Computed properties of Ca4PdSe6 (R-3c)

Ca4PdSe6 was modelled from Ca4PdO6 (R-3c) by replacing O by Se.

How was it computed?
PBEsol: plane-wave DFT (VASP), gave the structure
HSE06@PBE: hybrid DFT (GPAW), at the PBEsol geometry
mBJ: DFT with a model potential (VASP), at the PBEsol geometry

Computing times, on virtual CPUs of a shared Intel Xeon server
Method | k-points | One run
PBEsol (VASP) | 3×3×3 | not given
mBJ (VASP) | 3×3×3 | not given
HSE06@PBE (GPAW) | 2×2×2 | 6.3 min on 8 CPUs
One run is the wall time to compute the 22-atom cell from scratch, at fixed geometry with those k-points, plus any analysis of its bands, orbitals and charges, which differs between methods.

Where are the atoms?
The crystal is trigonal, R-3c (No. 167, hexagonal axes), with a = 11.379 Å, c = 13.996 Å. Its sites are Se 36f (0.2066, 0.1452, 0.1059); Ca 6a (0, 0, 1/4), 18e (0, 0.5738, 1/4); Pd 6b (0, 0, 0). Ca has 6 Se at 2.90 to 3.02 Å; Pd has 6 Se at 2.56 Å.

What does the calculation predict?
Property | Method and value
Band gap (eV) | PBEsol gives 0.16, HSE06@PBE gives 0.54, mBJ gives 0.40
Formation energy (eV/atom) | PBEsol gives −1.457
Volume per atom (Å³) | PBEsol gives 23.78
Bulk modulus (GPa) | PBEsol gives 40
Harmonic-mean electron mass (m_e) | mBJ gives 0.188
Harmonic-mean hole mass (m_e) | mBJ gives 0.38
Shear modulus (GPa) | PBEsol gives 12
Debye temperature from elasticity (K) | PBEsol gives 189
Highest TO phonon at Γ (cm⁻¹) | PBEsol gives 236

In Quantum ESPRESSO, PBEsol gives a Debye temperature from elasticity of 169 K. The machine-learned potential SevenNet-l3i5+D3(BJ) has no result, as it relaxes the crystal to another structure.

What is known of its stability?
At 0 K, PBEsol finds no imaginary vibration at the zone centre.